Relaxed structures: TaVN2

Superlattices of TaVN2 and TaVC2 were built with (010) interfaces. Each has n planes of N and then n of C, and n was varied. Indices refer to the conventional cell of the ordered crystal (Imm2). On the hexagonal axes of the simpler crystal in which V and Ta aren't told apart, (010) is of the type {0001}. Each stands free: its atoms and lattice relaxed, so the two kinds of layer share one in-plane lattice. The two pure crystals are given unstrained, in the same structure.

TaVCN (Pmm2), 2 + 2 superlattice, relaxed in PBEsol (GPAW):
{"group": "Pmm2", "cell": {"a": 2.895, "b": 11.035, "c": 4.983}, "sites": [["C", "2g", 0, 0.3768, 0.3356], ["C", "2h", 0.5, 0.3679, 0.8382], ["N", "2g", 0, 0.1201, 0.3343], ["N", "2h", 0.5, 0.1234, 0.832], ["Ta", "1a", 0, 0, 0.0008], ["Ta", "1b", 0, 0.5, 0.0001], ["Ta", "2h", 0.5, 0.2502, 0.5004], ["V", "1c", 0.5, 0, 0.4954], ["V", "1d", 0.5, 0.5, 0.4967], ["V", "2g", 0, 0.2505, 0.9963]]}
